RuZrTaN2 (R3m)

This crystal was derived from HfZrNbN2 (R3m; itself made from Hf3N2 by substitution) by replacing Hf by Ru, then replacing Nb by Ta.

How was it computed?
The geometry is from r2SCAN (VASP, 520 eV cutoff) under symmetry constraints. Values from PBEsol (VASP) and the machine-learned potential PET-OMat-S follow a separate relaxation.

Computing times, on virtual CPUs of a shared AMD EPYC server
Method | k-points | One run
r2SCAN (VASP) | 13×13×13 | not given
r2SCAN (GPAW) | 13×13×13 | 56 min on 8 CPUs
PBEsol (VASP) | 13×13×13 | not given
RPA@PBEsol (VASP) | n/a | not given
PET-OMat-S | n/a | under 1 s on 1 CPU
PBEsol+DMFT (w2dynamics) | 14×14×14 | not given
One run is the wall time to compute the 5-atom cell from scratch, at fixed geometry with those k-points, plus any analysis of its bands, orbitals and charges, which differs between methods. The RPA's time for a cell covers about twenty starts of its program, on the primitive cell and several k-meshes, which count as one run. DMFT's k-points and times are for primitive cells, which can have fewer atoms, and one run covers its bands and all the iterations of its loop.

The density of states is a broadened average over interpolated bands, and can be 20% or more from the value at the Fermi level itself.

Where are the atoms?
The crystal is trigonal, R3m (No. 160, hexagonal axes), with a = 3.125 Å, c = 21.925 Å. Its sites are N 3a (0, 0, 0.6009), 3a (0, 0, 0.3929); Zr 3a (0, 0, 0.9977); Ta 3a (0, 0, 0.7831); Ru 3a (0, 0, 0.2255).

What does the calculation predict?
Property | r2SCAN | PBEsol | PET-OMat-S
Formation energy (eV/atom) | −0.867 | −0.900 | −0.812
Volume per atom (Å³) | 12.36 | 12.10 | 12.48
Bulk modulus (GPa) | n/a | n/a | 256
Density of states at E_F (states/eV per atom) | 0.56 | 0.56 | n/a

It has no band gap in r2SCAN, and the states at the Fermi level are mainly Ta d and Ru d. Dynamical mean-field theory (PBEsol+DMFT in w2dynamics; U = 4.8 eV and J = 0.62 eV on Ru d; a static U of 6 eV on N p) describes the paramagnet at 600 K. Such results depend on U and J, and some true Mott insulators stay metals. The paramagnet is a Fermi liquid. It has a mass enhancement of 1.0 and no large unscreened d moment.

What is known of its stability?
At 0 K, PET-OMat-S finds no imaginary vibration in a supercell of 80 atoms. The RPA's numerical error is about 5 meV per atom in a crystal with a clear gap and 15 in one without, or at times three times that, so it doesn't resolve smaller differences. In RPA@PBEsol (VASP), at the r2SCAN geometry and so with some strain energy, this crystal's formation energy from the elements is −0.740 eV/atom.